Relaxed structures: Ti6CN5

In Ti6CN5, one Ti atom in 12 (site 2 of 4) was replaced by Cr, Mo or Pb. All runs used one cell of 24 atoms, in which the atoms and the lattice relaxed.

Ti6CN5 (P2/m), relaxed in PBE:
{"group": "P2/m", "cell": {"a": 4.259, "b": 4.259, "c": 6.737, "beta": 108.34}, "sites": [["C", "1d", 0.5, 0, 0], ["N", "1b", 0, 0.5, 0], ["N", "2m", 0.167, 0, 0.334], ["N", "2n", 0.3323, 0.5, 0.6644], ["Ti", "1a", 0, 0, 0], ["Ti", "1e", 0.5, 0.5, 0], ["Ti", "2m", 0.3353, 0, 0.6705], ["Ti", "2n", 0.1658, 0.5, 0.3316]]}

Cr substituting for Ti (site 2 of 4) in Ti6CN5 (P2/m), 1 in 12, spin-polarized, relaxed in PBE:
24
Lattice="4.2494 0.0039 4.2461 -4.2494 -0.0039 4.2461 2.1189 -6.3828 0" pbc="T T T"
Ti 2.119 -6.38 0.007
N 2.12 -6.367 2.123
Cr 2.122 -4.263 2.123
N 0.016 -4.243 2.123
Ti -0.011 -2.157 2.123
N 2.123 -2.161 2.123
Ti 2.119 -6.38 4.239
Ti -0.004 -4.277 4.247
N 2.12 -4.251 4.232
Ti 4.245 -4.273 4.245
Ti -2.126 -2.104 4.249
N -0.001 -2.128 4.243
Ti 2.123 -2.101 4.244
N 4.248 -2.124 4.249
C -2.125 -0.003 4.249
C 2.124 0.001 4.243
N -2.129 -4.255 4.26
Ti 0 -6.359 6.369
N 2.115 -6.378 6.369
Ti 4.236 -6.371 6.369
Ti 2.12 -4.262 6.369
N -0.025 -4.248 6.369
Ti 0.01 -2.131 6.369
N 2.127 -2.144 6.369

Mo substituting for Ti (site 2 of 4) in Ti6CN5 (P2/m), 1 in 12, relaxed in PBE:
24
Lattice="4.2639 -0.0009 4.2643 -4.2639 0.0009 4.2643 2.1333 -6.4062 0" pbc="T T T"
Ti 2.133 -6.397 0.016
Ti -0.001 -6.378 2.132
N -0.04 -4.262 2.132
Mo 2.135 -4.27 2.132
Ti 0.015 -2.177 2.132
N 2.133 -2.097 2.132
N -0.001 -0.053 2.132
Ti 2.133 -6.397 4.248
N -2.132 -4.265 4.221
C 0.001 -6.403 4.263
C 4.265 -6.404 4.266
Ti -0.001 -4.293 4.268
N 2.132 -4.265 4.307
Ti 4.263 -4.294 4.261
Ti -2.132 -2.106 4.261
N 0.001 -2.14 4.266
Ti 2.132 -2.107 4.267
N 4.265 -2.141 4.262
Ti 0.004 -6.376 6.397
N 0.044 -4.268 6.397
Ti 2.133 -4.273 6.397
Ti -0.013 -2.169 6.397
N 2.131 -2.134 6.397
N 0.001 -0.016 6.397

Pb substituting for Ti (site 2 of 4) in Ti6CN5 (P2/m), 1 in 12, relaxed in PBE:
24
Lattice="4.3568 0.0067 4.3445 -4.3568 -0.0067 4.3445 2.1683 -6.5339 0" pbc="T T T"
N -0.15 -4.351 2.172
Pb 2.181 -4.364 2.172
Ti -0.103 -2.191 2.172
N 2.196 -2.018 2.172
N -0.009 -0.193 2.172
N -2.196 -4.355 4.194
C -0.011 -6.526 4.348
C 4.345 -6.519 4.341
Ti 4.359 -4.386 4.338
N -0.005 -2.182 4.343
N 4.352 -2.176 4.346
Ti -2.183 -2.095 4.311
Ti 0.002 -4.393 4.351
Ti 2.174 -2.088 4.377
Ti -0.001 -0.059 4.379
N 2.161 -4.349 4.495
N 2.162 -6.527 6.517
Ti 2.172 -4.377 6.517
N 0.151 -4.312 6.517
N 2.176 -2.186 6.517
Ti 0.077 -2.118 6.517
Ti -2.129 -0.013 6.517
Ti 2.132 -0.034 6.517
Ti -0.001 -0.059 8.654
